Cr3FeS4 (I-42m)

This crystal was derived from Cu3FeS4 (I-42m) by replacing Cu by Cr.

The geometry is from PBEsol (our DFT code, 420 eV cutoff) under symmetry constraints. Single-point runs followed with the hybrid HSE06 (our DFT code) and TM (VASP). Values from the machine-learned potential MACE-MPA-0 follow a separate relaxation.

Computing times, on virtual CPUs of a shared AMD EPYC server
Method | k-points | One run
PBEsol (our DFT code) | 9×9×9 | 2 min on 1 CPU
TM (VASP) | 9×9×9 | not given
r2SCAN (VASP) | 9×9×9 | not given
HISS (our DFT code) | 5×5×5 | 2.1 min on 4 CPUs
HSE06 (our DFT code) | 7×7×7 | 1.8 min on 12 CPUs
MACE-MPA-0 | n/a | under 1 s on 1 CPU
PBEsol+DMFT (w2dynamics) | 8×8×8 | not given
One run is the wall time to compute the 8-atom cell from scratch, at fixed geometry with those k-points, plus any analysis of its bands, orbitals and charges, which differs between methods. DMFT's k-points and times are for primitive cells, which can have fewer atoms, and one run covers its bands and all the iterations of its loop.

A machine-learned potential finds that this structure, once disturbed, distorts and gains at least 69 meV per atom. The formation energy's elemental references include the S8 molecule. HSE06 tends to make a metal's bands too wide and its moments too large, so a GGA is often nearer to measurement. TM is Tao and Mo's meta-GGA, which comes from an expansion of the density matrix. The density of states is a broadened average over interpolated bands, and can be 20% or more from the value at the Fermi level itself. Bulk Cr3FeS4 was computed with parallel spins. At its relaxed geometry under PBEsol, the lower of two antiparallel starts ends about 50 meV per magnetic atom higher, and no other order was tried.

Property | Method and value
Formation energy (eV/atom) | MACE-MPA-0 gives −0.365
Spin moment per atom (μB) | HSE06 gives 1.75, TM gives 1.39
Volume per atom (Å³) | MACE-MPA-0 gives 18.52
Bulk modulus (GPa) | MACE-MPA-0 gives 54
Density of states at E_F (states/eV per atom) | HSE06 gives 0.39, TM gives 0.88

Dynamical mean-field theory (PBEsol+DMFT in w2dynamics; U = 4.5 eV and J = 0.7 eV on Cr d; U = 6.6 eV and J = 0.82 eV on Fe d; a static U of 3 eV on S p) describes the paramagnet at 600 K. Such results depend on U and J, and some true Mott insulators stay metals. The paramagnet is a bad metal, in which d electrons of Fe and Cr scatter too strongly to form quasiparticles, so it has no mass enhancement. It has unscreened d moments of up to 3.5 μB.

At 0 K, PBEsol finds it unstable, with imaginary vibration at the zone centre (down to 81i cm⁻¹).

The crystal is tetragonal (I-42m). Its primitive cell in extended XYZ format, in Å:
8
Lattice="-2.6143 2.6143 5.2177 2.6143 -2.6143 5.2177 2.6143 2.6143 -5.2177" pbc="T T T"
S 1.26 -1.26 3.958
S 1.355 1.355 1.26
S -1.26 1.26 3.958
S 1.26 1.26 6.478
Fe 0 0 5.218
Cr 0 0 0
Cr 2.614 0 2.609
Cr 0 2.614 2.609